NbSn2MoSe8 (P3m1)

NbSn2MoSe8 was built from NbW2MoSe8 (P3m1; itself made from WSe2 by substitution) by replacing W by Sn.

Method
r2SCAN+rVV10: meta-GGA DFT (our DFT code), gave the structure
rVV10: plane-wave DFT (VASP), relaxed for itself
LDA: plane-wave DFT (our DFT code), relaxed for itself

Computing times, on virtual CPUs of a shared Intel Xeon (Granite Rapids) server
Method | k-points | One run
r2SCAN+rVV10 (our DFT code) | 11×11×1 | 2.6 min on 2 CPUs
r2SCAN+rVV10 (VASP) | 11×11×1 | not given
rVV10 (VASP) | 11×11×1 | not given
LDA (our DFT code) | 11×11×1 | 36 s on 1 CPU
r2SCAN (our DFT code) | 11×11×1 | 76 s on 1 CPU
One run is the wall time to compute the 12-atom cell from scratch, at fixed geometry with those k-points, plus any analysis of its bands, orbitals and charges, which differs between methods.

The density of states is a broadened average over interpolated bands, and can be 20% or more from the value at the Fermi level itself.

Structure
data_NbSn2MoSe8
_symmetry_space_group_name_H-M 'P3m1'
_symmetry_Int_Tables_number 156
_cell_length_a 3.57
_cell_length_b 3.57
_cell_length_c 25.486
_cell_angle_alpha 90
_cell_angle_beta 90
_cell_angle_gamma 120
loop_
_atom_site_label
_atom_site_fract_x
_atom_site_fract_y
_atom_site_fract_z
Se1 0 0 0.5634
Se2 0.3333 0.6667 0.8106
Se3 0 0 0.6871
Se4 0.3333 0.6667 0.9383
Se5 0 0 0.0563
Se6 0.3333 0.6667 0.3073
Se7 0 0 0.1931
Se8 0.3333 0.6667 0.4438
Nb1 0 0 0.8748
Mo1 0.3333 0.6667 0.6253
Sn1 0.3333 0.6667 0.1246
Sn2 0 0 0.3755

Properties
Property | Method and value
Formation energy (eV/atom) | r2SCAN+rVV10 gives −0.442, rVV10 gives −0.304, LDA gives −0.380
Volume per atom (Å³) | r2SCAN+rVV10 gives 23.44, rVV10 gives 24.19, LDA gives 21.58
Density of states within 0.4 eV of E_F (states/eV per atom) | r2SCAN+rVV10 gives 0.34, rVV10 gives 0.49, LDA gives 0.43

It has no band gap in r2SCAN+rVV10, and the states at the Fermi level are mainly Nb d and Se p.